Relaxed structures from a DFT study of interstitial Ta in ZrO2 (P42/nmc)

They can include metastable forms and reference structures, such as a clean host or a free molecule. Learned potentials proposed many of the starting structures, and made any amorphous part.

A periodic cell (O40TaZr20, charge +3), relaxed in r2SCAN:
61
Lattice="3.6008 7.2017 -5.2272 3.6008 7.2017 5.2272 7.2017 -3.6008 -5.2272" pbc="T T T"
O 9.898 2.702 -8.017
O 8.126 4.498 -7.611
Zr 9.99 4.469 -6.583
Zr 6.342 4.503 -6.521
O 6.299 2.66 -5.478
O 9.926 2.71 -5.471
O 6.319 6.579 -5.47
O 13.529 9.807 -5.467
O 9.963 6.23 -5.432
O 8.154 0.915 -5.069
O 4.643 4.472 -5.073
O 8.058 4.461 -5.06
O 11.627 8.125 -4.989
O 8.277 8.084 -4.793
Zr 8.116 2.688 -3.957
Zr 7.953 -0.75 -3.919
Zr 4.601 2.725 -3.937
Zr 4.379 6.127 -3.944
Zr 8.271 6.129 -3.919
Zr 11.68 6.373 -3.916
Ta 6.316 8.098 -3.92
Zr 11.727 9.885 -3.897
Zr 8.262 10.048 -3.938
O 6.301 10.055 -3.052
O 6.329 6.148 -3.027
O 9.878 2.591 -2.868
O 2.712 2.673 -2.905
O 6.354 2.784 -2.874
O 6.304 -1.007 -2.779
O 9.927 6.384 -2.782
O 9.949 9.882 -2.789
O 4.616 0.919 -2.404
O 8.033 0.89 -2.384
O 4.474 4.447 -2.421
O 8.2 4.483 -2.389
O 4.785 8.08 -2.36
O 7.847 8.128 -2.359
O 11.718 8.076 -2.386
O 8.161 11.728 -2.42
Zr 2.716 0.887 -1.726
Zr 6.333 4.477 -1.419
Zr 9.873 8.104 -1.353
Zr 6.301 11.69 -1.419
Zr 2.697 4.455 -1.289
Zr 6.316 0.888 -1.209
Zr 9.916 4.481 -1.21
Zr 6.324 8.077 -0.887
O 2.714 2.408 -0.258
O 6.306 2.763 -0.243
O 6.34 6.173 -0.202
O 9.87 6.341 -0.207
O 6.299 9.989 -0.214
O 8.208 4.442 0.235
O 4.391 4.503 0.154
O 4.543 8.084 0.284
O 8.082 8.081 0.299
O 0.753 0.895 0.43
Zr 4.428 6.244 1.296
Zr 8.151 6.19 1.316
O 6.319 6.3 2.331
O 4.414 8.063 2.814

A periodic cell (O40TaZr20, charge +1), relaxed in r2SCAN:
61
Lattice="3.6008 7.2017 -5.2272 3.6008 7.2017 5.2272 7.2017 -3.6008 -5.2272" pbc="T T T"
O 9.853 2.714 -8.051
O 8.092 4.531 -7.597
Zr 9.931 4.482 -6.594
Zr 6.323 4.529 -6.484
O 6.276 2.687 -5.482
O 9.935 2.712 -5.484
O 13.502 9.85 -5.472
O 9.92 6.256 -5.449
O 6.312 6.368 -5.393
O 8.119 0.949 -5.028
O 8.091 4.448 -5.029
O 4.526 4.455 -5.048
O 8.175 8.101 -5.004
O 11.641 8.111 -4.982
Zr 7.972 -0.777 -3.918
Zr 4.533 2.682 -3.93
Zr 8.104 2.699 -3.916
Zr 4.378 6.168 -3.933
Zr 8.237 6.174 -3.92
Zr 11.724 6.329 -3.921
Ta 6.304 8.102 -3.925
Zr 11.704 9.902 -3.935
Zr 8.229 10.034 -3.933
O 9.895 2.635 -2.87
O 6.312 2.763 -2.869
O 6.257 -0.923 -2.805
O 2.703 2.67 -2.84
O 6.304 6.229 -2.847
O 9.95 6.323 -2.803
O 9.955 9.887 -2.823
O 6.303 9.969 -2.841
O 4.57 8.095 -2.46
O 8.036 8.106 -2.457
O 4.547 0.931 -2.426
O 8.052 0.902 -2.379
O 4.458 4.487 -2.404
O 8.158 4.498 -2.379
O 11.718 8.071 -2.369
O 8.15 11.714 -2.403
Zr 2.701 0.899 -1.477
Zr 6.299 4.529 -1.37
Zr 9.877 8.119 -1.367
Zr 6.309 11.677 -1.37
Zr 6.276 0.896 -1.253
Zr 2.686 4.471 -1.258
Zr 9.932 4.505 -1.255
Zr 6.303 8.104 -1.147
O 2.699 2.632 -0.164
O 6.307 2.753 -0.245
O 6.334 6.259 -0.198
O 9.891 6.346 -0.22
O 6.274 9.947 -0.196
O 0.835 0.898 0.219
O 4.483 4.546 0.18
O 8.166 4.492 0.244
O 4.53 8.101 0.216
O 8.075 8.101 0.217
Zr 4.473 6.319 1.296
Zr 8.083 6.271 1.308
O 6.302 6.328 2.386
O 4.459 8.072 2.798

A periodic cell (O40TaZr20, charge +5), relaxed in r2SCAN:
61
Lattice="3.6008 7.2017 -5.2272 3.6008 7.2017 5.2272 7.2017 -3.6008 -5.2272" pbc="T T T"
O 9.82 2.659 -7.971
O 8.097 4.508 -7.632
Zr 9.966 4.454 -6.569
Zr 6.322 4.575 -6.515
O 6.252 6.499 -5.578
O 6.28 2.702 -5.448
O 9.91 2.69 -5.431
O 9.912 6.295 -5.42
O 13.561 9.877 -5.404
O 8.091 0.949 -5.09
O 4.519 4.434 -5.07
O 8.085 4.47 -5.075
O 11.67 8.168 -5.05
O 8.05 8.088 -4.797
Zr 7.853 -0.683 -3.953
Zr 8.109 2.71 -3.984
Zr 11.736 6.404 -3.958
Ta 6.271 8.037 -3.978
Zr 4.642 2.666 -3.928
Zr 4.246 6.019 -3.885
Zr 8.39 6.087 -3.906
Zr 11.676 9.891 -3.868
Zr 8.295 10.131 -3.913
O 6.311 6.273 -3.145
O 6.275 9.794 -3.104
O 2.735 2.691 -2.948
O 6.266 -0.97 -2.778
O 6.382 2.716 -2.806
O 9.829 2.667 -2.796
O 9.986 6.304 -2.763
O 9.925 9.888 -2.768
O 8.098 0.808 -2.434
O 4.608 0.917 -2.422
O 4.498 4.482 -2.414
O 8.127 4.565 -2.414
O 11.686 8.06 -2.414
O 8.084 11.682 -2.427
O 4.669 7.965 -2.317
O 7.937 8.042 -2.35
Zr 2.72 0.898 -1.731
Zr 6.358 0.881 -1.31
Zr 2.653 4.423 -1.287
Zr 6.306 4.438 -1.324
Zr 9.877 4.489 -1.29
Zr 9.833 8.123 -1.342
Zr 6.3 11.754 -1.312
Zr 6.301 8.091 -0.974
O 2.627 2.495 -0.332
O 6.341 6.204 -0.261
O 6.233 9.972 -0.274
O 6.213 2.692 -0.197
O 9.89 6.294 -0.195
O 8.117 4.411 0.184
O 4.44 4.529 0.16
O 4.502 8.109 0.285
O 8.093 8.074 0.271
O 0.87 0.877 0.484
Zr 8.093 6.173 1.28
Zr 4.379 6.309 1.308
O 6.282 6.28 2.286
O 4.425 8.032 2.831

A periodic cell (O40TaZr20, charge +2, atomic moments summing to 0.8 μB), relaxed in r2SCAN:
61
Lattice="3.6008 7.2017 -5.2272 3.6008 7.2017 5.2272 7.2017 -3.6008 -5.2272" pbc="T T T"
O 9.88 2.711 -8.047
O 8.108 4.514 -7.599
Zr 9.956 4.467 -6.595
Zr 6.339 4.516 -6.487
O 6.29 2.666 -5.478
O 9.942 2.708 -5.478
O 13.523 9.825 -5.469
O 9.941 6.235 -5.442
O 6.322 6.411 -5.435
O 4.569 4.45 -5.054
O 8.151 0.927 -5.034
O 8.077 4.446 -5.03
O 11.64 8.106 -4.986
O 8.207 8.086 -4.935
Zr 7.972 -0.775 -3.918
Zr 4.568 2.684 -3.931
Zr 8.117 2.686 -3.932
Zr 4.384 6.143 -3.938
Zr 8.26 6.149 -3.918
Zr 11.717 6.338 -3.923
Ta 6.316 8.09 -3.925
Zr 11.719 9.886 -3.919
Zr 8.256 10.035 -3.936
O 2.714 2.646 -2.872
O 9.896 2.612 -2.866
O 6.336 2.763 -2.867
O 6.318 6.206 -2.906
O 6.315 9.982 -2.919
O 6.281 -0.956 -2.799
O 9.951 6.336 -2.8
O 9.96 9.868 -2.817
O 4.578 0.921 -2.408
O 8.056 0.887 -2.382
O 4.469 4.464 -2.413
O 8.177 4.489 -2.38
O 4.638 8.087 -2.413
O 7.996 8.103 -2.412
O 11.733 8.065 -2.375
O 8.167 11.715 -2.411
Zr 2.714 0.886 -1.576
Zr 6.312 4.492 -1.389
Zr 9.884 8.108 -1.368
Zr 6.321 11.679 -1.392
Zr 2.696 4.457 -1.259
Zr 6.308 0.881 -1.236
Zr 9.926 4.49 -1.235
Zr 6.317 8.081 -1.045
O 2.711 2.562 -0.214
O 6.315 2.748 -0.243
O 6.346 6.219 -0.209
O 9.894 6.34 -0.215
O 6.287 9.95 -0.217
O 4.461 4.523 0.173
O 8.198 4.465 0.244
O 4.561 8.086 0.248
O 8.07 8.084 0.25
O 0.826 0.887 0.29
Zr 8.116 6.231 1.308
Zr 4.464 6.285 1.299
O 6.317 6.326 2.359
O 4.454 8.057 2.816

A periodic cell (O40TaZr20, charge +4, atomic moments summing to 0.8 μB), relaxed in r2SCAN:
61
Lattice="3.6008 7.2017 -5.2272 3.6008 7.2017 5.2272 7.2017 -3.6008 -5.2272" pbc="T T T"
O 9.891 2.689 -8.009
O 8.123 4.497 -7.618
Zr 9.979 4.465 -6.579
Zr 6.344 4.508 -6.52
O 6.3 2.666 -5.464
O 9.93 2.704 -5.465
O 6.324 6.57 -5.473
O 13.552 9.811 -5.457
O 9.939 6.245 -5.426
O 8.139 0.921 -5.079
O 4.623 4.455 -5.085
O 8.081 4.452 -5.073
O 11.634 8.135 -5.009
O 8.233 8.091 -4.766
Zr 8.116 2.686 -3.958
Zr 7.905 -0.722 -3.92
Zr 4.614 2.697 -3.933
Zr 4.342 6.075 -3.944
Zr 8.322 6.096 -3.922
Zr 11.704 6.388 -3.918
Ta 6.317 8.094 -3.921
Zr 11.724 9.886 -3.896
Zr 8.299 10.098 -3.938
O 6.333 6.191 -3.057
O 6.299 10.007 -3.081
O 2.724 2.681 -2.904
O 6.364 2.772 -2.85
O 6.287 -0.998 -2.77
O 9.868 2.602 -2.849
O 9.943 6.38 -2.774
O 9.955 9.892 -2.778
O 4.613 0.919 -2.404
O 8.04 0.865 -2.4
O 4.486 4.468 -2.433
O 8.193 4.512 -2.4
O 4.783 8.079 -2.354
O 7.85 8.13 -2.355
O 11.719 8.08 -2.394
O 8.149 11.708 -2.432
Zr 2.715 0.886 -1.718
Zr 6.33 4.482 -1.409
Zr 6.302 11.686 -1.411
Zr 2.694 4.455 -1.29
Zr 9.871 8.108 -1.348
Zr 6.316 0.893 -1.219
Zr 9.917 4.477 -1.218
Zr 6.32 8.081 -0.895
O 2.708 2.41 -0.26
O 6.286 2.761 -0.228
O 6.341 6.181 -0.207
O 9.894 6.327 -0.199
O 6.295 9.986 -0.216
O 4.41 4.516 0.143
O 8.202 4.436 0.22
O 4.531 8.098 0.287
O 8.1 8.07 0.291
O 0.8 0.884 0.461
Zr 8.127 6.18 1.313
Zr 4.417 6.271 1.296
O 6.307 6.288 2.331
O 4.417 8.061 2.821

A periodic cell (O96TaZr48, charge +3), relaxed in r2SCAN:
145
Lattice="0 -7.2017 10.4544 7.2017 -10.8025 0 7.2017 10.8025 0" pbc="T T T"
O 4.495 -6.316 0.248
O 8.163 -6.261 0.196
O 4.432 -2.736 0.185
O 4.432 4.541 0.198
O 8.111 4.487 0.248
O 8.18 8.065 0.185
O 8.109 -2.687 0.275
O 11.696 -2.689 0.275
O 8.073 0.901 0.26
O 11.733 0.899 0.259
O 7.943 -9.897 0.439
O 4.659 0.901 0.437
Zr 7.953 -7.94 1.302
Zr 4.506 -4.536 1.29
Zr 8.104 -4.464 1.303
Zr 11.704 -4.467 1.302
Zr 0.759 -1.057 1.294
Zr 4.647 -1.058 1.296
Zr 8.128 -0.892 1.316
Zr 11.681 -0.894 1.316
Ta 2.701 0.905 1.303
Zr 8.123 2.696 1.31
Zr 11.682 2.694 1.31
Zr 4.647 2.857 1.302
Zr 8.098 6.268 1.29
O 9.9 -7.941 2.166
O 2.704 -1.045 2.175
O 2.701 -4.474 2.318
O 6.303 -4.502 2.34
O 9.902 2.695 2.347
O 6.302 6.299 2.34
O 6.269 -8.155 2.411
O 9.904 -4.519 2.355
O 9.905 -0.899 2.37
O 6.331 -0.839 2.409
O 13.475 -0.842 2.409
O 6.336 2.647 2.41
O 8.377 -9.899 2.89
O 4.499 -6.299 2.852
O 8.067 -6.295 2.87
O 0.865 -2.706 2.851
O 4.539 -2.706 2.85
O 8.105 -2.699 2.871
O 11.702 -2.699 2.871
O 4.224 0.913 2.887
O 8.109 0.899 2.878
O 11.701 0.9 2.877
O 4.537 4.505 2.871
O 8.106 4.503 2.851
Zr 6.309 -9.911 3.92
Zr 2.701 -6.321 3.915
Zr 6.277 -6.295 3.938
Zr 9.902 -6.248 3.883
Zr 2.702 -2.753 3.869
Zr 6.315 -2.698 3.941
Zr 9.903 -2.682 3.918
Zr 13.492 -2.697 3.941
Zr 6.303 0.894 3.921
Zr 9.906 0.899 3.907
Zr 6.326 4.508 3.938
Zr 2.703 0.896 4.331
O 2.7 -4.506 4.913
O 9.903 2.677 4.944
O 6.348 -11.696 4.976
O 6.332 -8.109 4.983
O 9.902 -8.012 5.02
O 6.291 -4.501 4.969
O 9.901 -4.485 4.957
O 13.516 -4.5 4.97
O 2.705 -0.989 5.033
O 6.256 -0.893 4.975
O 9.903 -0.888 4.986
O 6.273 2.696 4.982
O 4.567 -9.914 5.442
O 8.035 0.89 5.442
O 4.503 -6.314 5.463
O 8.082 -6.273 5.492
O 11.723 -6.272 5.492
O 0.877 -2.716 5.464
O 4.527 -2.717 5.465
O 8.09 -2.687 5.478
O 11.713 -2.687 5.478
O 8.102 4.49 5.462
O 8.129 -9.902 5.556
O 4.476 0.902 5.556
Zr 4.561 -8.134 6.489
Zr 0.839 -4.491 6.492
Zr 4.568 -4.495 6.493
Zr 8.118 -4.481 6.53
Zr 11.691 -4.482 6.531
Zr 8.111 -0.891 6.526
Zr 11.694 -0.893 6.526
Zr 8.04 2.675 6.49
Zr 8.091 -11.761 6.572
Zr 8.098 -8.041 6.57
Zr 11.707 -8.043 6.57
Zr 4.512 -0.961 6.569
O 2.701 -8.079 7.504
O 2.701 -4.517 7.499
O 9.904 -11.775 7.62
O 6.288 -11.715 7.586
O 6.321 -8.119 7.597
O 9.902 -8.104 7.609
O 6.338 -4.464 7.583
O 9.904 -4.52 7.584
O 13.47 -4.468 7.583
O 6.317 -0.912 7.586
O 9.903 -0.811 7.582
O 6.281 2.681 7.597
O 0.811 -6.298 8.04
O 4.593 -6.288 8.04
O 8.096 -13.529 8.078
O 4.505 -9.863 8.062
O 8.113 -9.943 8.124
O 8.098 -6.314 8.114
O 11.707 -6.315 8.113
O 4.509 -2.724 8.079
O 8.135 -2.668 8.084
O 11.674 -2.669 8.084
O 4.489 0.861 8.125
O 8.1 0.938 8.062
Zr 2.703 -6.297 8.726
Zr 6.277 -13.484 9.111
Zr 2.7 -9.926 9.116
Zr 6.311 -9.922 9.113
Zr 2.703 -2.673 9.138
Zr 6.332 -2.682 9.11
Zr 6.289 0.881 9.111
Zr 9.901 -9.895 9.163
Zr 6.337 -6.303 9.193
Zr 9.903 -6.309 9.15
Zr 13.47 -6.304 9.193
Zr 9.905 -2.718 9.158
O 6.294 -15.264 10.199
O 6.298 -11.703 10.193
O 9.9 -11.688 10.188
O 6.308 -8.142 10.204
O 9.901 -8.085 10.226
O 13.502 -8.143 10.204
O 2.697 -7.813 10.177
O 2.703 -4.777 10.171
O 6.306 -4.461 10.2
O 9.906 -4.521 10.207
O 6.307 -0.901 10.192
O 9.907 -0.92 10.153

A periodic cell (O96TaZr48, charge +1), relaxed in r2SCAN:
145
Lattice="0 -7.2017 10.4544 7.2017 -10.8025 0 7.2017 10.8025 0" pbc="T T T"
O 8.116 -6.25 0.22
O 4.488 -2.751 0.219
O 0.826 0.901 0.248
O 4.578 0.903 0.249
O 4.488 4.554 0.219
O 8.117 8.053 0.219
O 4.493 -6.308 0.262
O 8.112 -2.692 0.264
O 11.693 -2.692 0.265
O 8.095 0.902 0.267
O 11.71 0.901 0.267
O 8.111 4.495 0.262
Zr 7.974 -7.971 1.309
Zr 4.502 -4.532 1.308
Zr 8.104 -4.468 1.309
Zr 11.702 -4.469 1.31
Zr 0.772 -1.029 1.307
Zr 4.632 -1.03 1.307
Zr 8.133 -0.894 1.304
Zr 11.673 -0.894 1.304
Ta 2.701 0.901 1.307
Zr 8.131 2.698 1.303
Zr 11.674 2.697 1.303
Zr 4.63 2.833 1.308
Zr 8.103 6.272 1.307
O 2.701 -4.472 2.344
O 6.303 -4.502 2.341
O 9.903 -4.527 2.348
O 6.302 6.302 2.34
O 6.243 -8.108 2.394
O 9.904 -8.029 2.368
O 2.701 -0.974 2.363
O 6.362 -0.892 2.392
O 9.903 -0.905 2.361
O 13.445 -0.892 2.391
O 6.36 2.695 2.393
O 9.903 2.707 2.358
O 8.167 -9.903 2.803
O 4.437 0.9 2.803
O 4.489 -6.278 2.872
O 8.073 -6.302 2.874
O 0.871 -2.701 2.869
O 4.533 -2.701 2.868
O 8.115 -2.724 2.881
O 11.691 -2.723 2.881
O 8.115 0.902 2.885
O 11.691 0.902 2.885
O 4.532 4.502 2.874
O 8.116 4.525 2.873
Zr 6.311 -9.904 3.9
Zr 2.701 -6.294 3.93
Zr 6.276 -6.297 3.937
Zr 9.903 -6.301 3.909
Zr 2.702 -2.696 3.904
Zr 6.323 -2.7 3.938
Zr 9.903 -2.707 3.931
Zr 13.483 -2.699 3.938
Zr 6.293 0.898 3.899
Zr 9.903 0.901 3.933
Zr 6.329 4.506 3.937
Zr 2.701 0.905 4.087
O 6.315 -11.695 4.964
O 6.309 -8.107 4.97
O 9.903 -8.062 5.021
O 2.701 -4.492 4.958
O 6.297 -4.499 4.971
O 9.903 -4.504 4.959
O 13.51 -4.499 4.971
O 2.701 -0.935 5.02
O 6.289 -0.893 4.963
O 9.903 -0.902 4.971
O 6.296 2.695 4.97
O 9.903 2.701 4.969
O 4.518 -9.904 5.481
O 8.111 -9.899 5.486
O 4.503 -6.302 5.475
O 8.091 -6.294 5.494
O 11.714 -6.294 5.494
O 0.89 -2.702 5.482
O 4.512 -2.702 5.482
O 8.097 -2.698 5.493
O 11.709 -2.698 5.494
O 4.493 0.903 5.487
O 8.086 0.898 5.481
O 8.101 4.5 5.475
Zr 8.108 -11.718 6.544
Zr 4.519 -8.109 6.521
Zr 8.103 -8.083 6.549
Zr 11.702 -8.083 6.549
Zr 0.882 -4.496 6.521
Zr 4.519 -4.496 6.522
Zr 8.105 -4.5 6.537
Zr 11.7 -4.501 6.537
Zr 4.495 -0.916 6.543
Zr 8.112 -0.892 6.532
Zr 11.694 -0.893 6.531
Zr 8.085 2.693 6.52
O 6.297 -11.704 7.573
O 9.903 -11.719 7.601
O 2.701 -8.092 7.579
O 6.306 -8.107 7.584
O 9.903 -8.1 7.598
O 2.701 -4.505 7.577
O 6.311 -4.49 7.582
O 9.903 -4.51 7.575
O 13.495 -4.49 7.582
O 6.307 -0.901 7.572
O 9.903 -0.874 7.58
O 6.298 2.695 7.583
O 0.863 -6.298 8.048
O 4.538 -6.298 8.048
O 8.105 -13.511 8.095
O 4.496 -9.886 8.096
O 8.106 -9.912 8.098
O 8.096 -6.306 8.114
O 11.71 -6.306 8.114
O 4.498 -2.709 8.095
O 8.112 -2.69 8.1
O 11.693 -2.691 8.1
O 4.498 0.89 8.099
O 8.108 0.916 8.096
Zr 2.7 -6.299 8.978
Zr 6.295 -13.484 9.125
Zr 6.303 -9.918 9.124
Zr 9.903 -9.906 9.147
Zr 9.902 -6.304 9.141
Zr 6.309 -2.681 9.124
Zr 9.903 -2.696 9.146
Zr 6.301 0.884 9.123
Zr 2.702 -9.888 9.168
Zr 6.294 -6.3 9.161
Zr 13.511 -6.301 9.16
Zr 2.701 -2.708 9.17
O 6.294 -15.276 10.2
O 6.302 -11.701 10.18
O 9.902 -11.694 10.188
O 6.311 -8.128 10.2
O 9.903 -8.094 10.201
O 13.495 -8.128 10.2
O 6.311 -4.472 10.2
O 9.903 -4.506 10.192
O 6.303 -0.898 10.179
O 9.903 -0.907 10.178
O 2.703 -8.03 10.264
O 2.701 -4.568 10.265

A periodic cell (O96TaZr48, charge +5), relaxed in r2SCAN:
145
Lattice="0 -7.2017 10.4544 7.2017 -10.8025 0 7.2017 10.8025 0" pbc="T T T"
O 4.543 -6.344 0.229
O 8.125 -6.178 0.184
O 4.45 -2.76 0.202
O 8.07 0.911 0.216
O 11.754 0.906 0.218
O 8.068 4.447 0.227
O 4.437 4.569 0.208
O 8.124 7.991 0.186
O 11.735 -2.651 0.259
O 8.068 -2.636 0.26
O 0.882 0.895 0.526
O 4.418 0.893 0.469
Zr 7.89 -7.813 1.266
Zr 4.513 -4.583 1.284
Zr 8.112 -4.386 1.31
Zr 11.702 -4.414 1.297
Zr 0.642 -1.192 1.295
Zr 4.762 -1.145 1.32
Zr 8.172 -0.854 1.303
Zr 11.651 -0.866 1.301
Ta 2.659 0.851 1.293
Zr 8.158 2.676 1.314
Zr 11.674 2.681 1.305
Zr 4.719 2.94 1.299
Zr 8.102 6.196 1.297
O 9.892 -8.193 2.127
O 2.702 -0.929 2.074
O 2.708 -4.466 2.332
O 6.264 -8.126 2.39
O 6.313 -4.509 2.353
O 9.909 -4.546 2.373
O 6.402 -0.895 2.415
O 9.912 -0.897 2.384
O 13.419 -0.908 2.408
O 6.363 2.675 2.396
O 9.916 2.696 2.354
O 6.298 6.27 2.351
O 8.115 -6.371 2.849
O 4.504 -6.292 2.839
O 0.885 -2.663 2.842
O 8.123 4.503 2.845
O 8.132 -2.728 2.868
O 11.689 -2.735 2.866
O 4.527 -2.644 2.851
O 4.329 0.826 2.932
O 8.116 0.91 2.855
O 11.712 0.906 2.856
O 4.498 4.408 2.861
O 8.303 -10.003 2.96
Zr 6.336 -9.912 3.923
Zr 2.715 -6.331 3.913
Zr 6.285 -6.293 3.941
Zr 2.705 -2.794 3.925
Zr 9.911 -2.654 3.924
Zr 6.295 0.889 3.935
Zr 9.915 0.907 3.919
Zr 6.335 4.514 3.944
Zr 9.91 -6.187 3.961
Zr 6.34 -2.7 3.96
Zr 13.476 -2.696 3.959
Zr 2.719 0.902 4.3
O 2.709 -4.532 4.931
O 9.906 2.682 4.94
O 6.377 -11.691 4.977
O 6.368 -8.109 4.971
O 9.916 -8.013 4.994
O 6.31 -4.501 4.976
O 13.512 -4.497 4.98
O 9.91 -4.441 4.991
O 2.716 -0.988 5.003
O 6.244 -0.892 4.982
O 9.911 -0.877 4.995
O 6.253 2.696 4.973
O 4.575 -9.905 5.439
O 4.539 -6.319 5.447
O 8.042 0.896 5.438
O 11.703 -6.251 5.473
O 8.12 -6.25 5.467
O 0.901 -2.728 5.452
O 4.521 -2.735 5.458
O 8.078 -2.666 5.469
O 11.743 -2.663 5.467
O 8.08 4.484 5.452
O 8.164 -9.896 5.577
O 4.472 0.9 5.573
Zr 4.565 -8.131 6.49
Zr 8.119 -8.043 6.543
Zr 11.709 -8.045 6.547
Zr 0.849 -4.502 6.499
Zr 4.574 -4.505 6.501
Zr 8.128 -4.457 6.529
Zr 11.703 -4.459 6.529
Zr 8.119 -0.876 6.532
Zr 11.694 -0.874 6.53
Zr 8.055 2.676 6.493
Zr 8.105 -11.754 6.556
Zr 4.512 -0.96 6.557
O 2.709 -8.054 7.474
O 2.713 -4.525 7.479
O 9.909 -11.762 7.611
O 6.296 -11.7 7.59
O 6.341 -8.096 7.593
O 9.913 -8.09 7.603
O 6.353 -4.478 7.594
O 9.913 -4.508 7.594
O 13.473 -4.474 7.591
O 6.319 -0.908 7.595
O 9.907 -0.822 7.59
O 6.281 2.704 7.597
O 0.827 -6.285 8.049
O 4.595 -6.287 8.044
O 8.101 -13.528 8.067
O 8.119 -9.928 8.123
O 4.501 -9.849 8.068
O 8.124 -6.299 8.075
O 11.708 -6.298 8.079
O 4.509 -2.732 8.078
O 8.133 -2.67 8.076
O 11.681 -2.664 8.069
O 4.497 0.868 8.118
O 8.107 0.946 8.059
Zr 2.715 -6.287 8.748
Zr 6.283 -13.458 9.095
Zr 2.7 -9.91 9.122
Zr 6.317 -9.915 9.099
Zr 9.91 -9.884 9.133
Zr 6.381 -6.297 9.105
Zr 9.918 -6.292 9.13
Zr 13.454 -6.298 9.12
Zr 2.7 -2.665 9.123
Zr 6.326 -2.677 9.1
Zr 9.91 -2.712 9.133
Zr 6.295 0.861 9.096
O 2.617 -7.906 10.091
O 2.627 -4.674 10.12
O 6.392 -15.287 10.193
O 6.284 -11.681 10.184
O 9.903 -11.652 10.201
O 6.221 -8.084 10.215
O 9.911 -8.071 10.228
O 13.578 -8.111 10.204
O 6.201 -4.507 10.203
O 9.912 -4.515 10.214
O 6.281 -0.914 10.189
O 9.913 -0.938 10.173

A periodic cell (O96TaZr48, charge +2, atomic moments summing to 0.8 μB), relaxed in r2SCAN:
145
Lattice="0 -7.2017 10.4544 7.2017 -10.8025 0 7.2017 10.8025 0" pbc="T T T"
O 8.133 -6.25 0.218
O 4.468 -2.744 0.214
O 4.47 4.552 0.218
O 8.136 8.059 0.214
O 4.495 -6.309 0.258
O 8.109 -2.687 0.268
O 11.695 -2.687 0.268
O 0.823 0.904 0.31
O 4.58 0.906 0.31
O 8.083 0.904 0.259
O 11.722 0.903 0.259
O 8.109 4.494 0.258
Zr 7.964 -7.954 1.308
Zr 4.504 -4.534 1.306
Zr 8.103 -4.461 1.31
Zr 11.702 -4.462 1.31
Zr 0.763 -1.04 1.304
Zr 4.638 -1.04 1.304
Zr 8.132 -0.889 1.305
Zr 11.673 -0.89 1.306
Ta 2.701 0.904 1.305
Zr 8.13 2.698 1.304
Zr 11.675 2.697 1.304
Zr 4.64 2.848 1.308
Zr 8.1 6.27 1.305
O 9.904 -8.02 2.299
O 2.701 -4.466 2.34
O 6.302 -4.499 2.345
O 2.7 -0.971 2.304
O 6.302 6.304 2.344
O 6.252 -8.123 2.395
O 9.903 -4.527 2.354
O 6.351 -0.871 2.394
O 9.902 -0.902 2.365
O 13.454 -0.871 2.394
O 6.352 2.68 2.396
O 9.903 2.707 2.355
O 8.218 -9.897 2.846
O 4.386 0.903 2.846
O 4.491 -6.282 2.866
O 8.072 -6.303 2.872
O 0.869 -2.694 2.863
O 4.533 -2.693 2.862
O 8.112 -2.712 2.876
O 11.694 -2.712 2.877
O 8.112 0.903 2.879
O 11.694 0.903 2.88
O 4.533 4.5 2.873
O 8.112 4.52 2.866
Zr 6.31 -9.904 3.905
Zr 2.701 -6.303 3.926
Zr 6.277 -6.296 3.938
Zr 9.903 -6.276 3.9
Zr 2.701 -2.722 3.892
Zr 6.32 -2.695 3.941
Zr 9.902 -2.696 3.927
Zr 13.486 -2.695 3.942
Zr 6.293 0.898 3.905
Zr 9.902 0.904 3.921
Zr 6.327 4.506 3.939
Zr 2.701 0.903 4.183
O 2.701 -4.496 4.944
O 6.331 -11.691 4.968
O 6.321 -8.108 4.975
O 9.903 -8.047 5.01
O 6.294 -4.497 4.972
O 9.903 -4.495 4.961
O 13.512 -4.498 4.973
O 2.701 -0.948 5.016
O 6.272 -0.889 4.968
O 9.903 -0.895 4.977
O 6.283 2.694 4.975
O 9.903 2.694 4.961
O 4.53 -9.905 5.47
O 8.132 -9.899 5.512
O 4.507 -6.305 5.472
O 8.093 -6.283 5.493
O 11.712 -6.283 5.493
O 0.89 -2.707 5.477
O 4.512 -2.707 5.476
O 8.092 -2.691 5.487
O 11.712 -2.691 5.487
O 4.472 0.903 5.512
O 8.073 0.897 5.469
O 8.096 4.498 5.472
Zr 4.535 -8.117 6.51
Zr 0.865 -4.492 6.512
Zr 4.537 -4.492 6.513
Zr 8.108 -4.49 6.536
Zr 11.697 -4.49 6.536
Zr 8.111 -0.891 6.532
Zr 11.695 -0.891 6.532
Zr 8.069 2.686 6.51
Zr 8.102 -11.732 6.555
Zr 8.101 -8.067 6.556
Zr 11.705 -8.068 6.556
Zr 4.502 -0.93 6.555
O 6.295 -11.706 7.582
O 9.903 -11.73 7.603
O 2.701 -8.071 7.553
O 6.313 -8.104 7.591
O 9.903 -8.096 7.599
O 2.701 -4.52 7.551
O 6.32 -4.485 7.585
O 9.903 -4.512 7.58
O 13.486 -4.486 7.585
O 6.309 -0.903 7.582
O 9.903 -0.86 7.581
O 6.291 2.698 7.59
O 8.104 -13.517 8.091
O 4.496 -9.873 8.086
O 8.106 -9.918 8.108
O 0.851 -6.294 8.055
O 4.551 -6.294 8.055
O 8.096 -6.307 8.113
O 11.709 -6.308 8.113
O 4.499 -2.715 8.091
O 8.117 -2.685 8.096
O 11.689 -2.685 8.096
O 4.497 0.885 8.108
O 8.108 0.93 8.086
Zr 2.701 -6.296 8.883
Zr 6.29 -13.482 9.122
Zr 6.305 -9.917 9.121
Zr 9.903 -6.304 9.146
Zr 6.314 -2.679 9.122
Zr 6.299 0.886 9.121
Zr 2.701 -9.894 9.156
Zr 9.903 -9.902 9.151
Zr 6.312 -6.298 9.172
Zr 13.493 -6.298 9.173
Zr 2.701 -2.697 9.165
Zr 9.903 -2.697 9.15
O 6.3 -15.27 10.203
O 6.301 -11.699 10.187
O 9.902 -11.689 10.19
O 6.303 -8.128 10.204
O 9.902 -8.089 10.211
O 13.502 -8.129 10.204
O 2.701 -7.979 10.219
O 2.702 -4.614 10.217
O 6.304 -4.467 10.203
O 9.903 -4.509 10.2
O 6.303 -0.897 10.187
O 9.903 -0.907 10.174
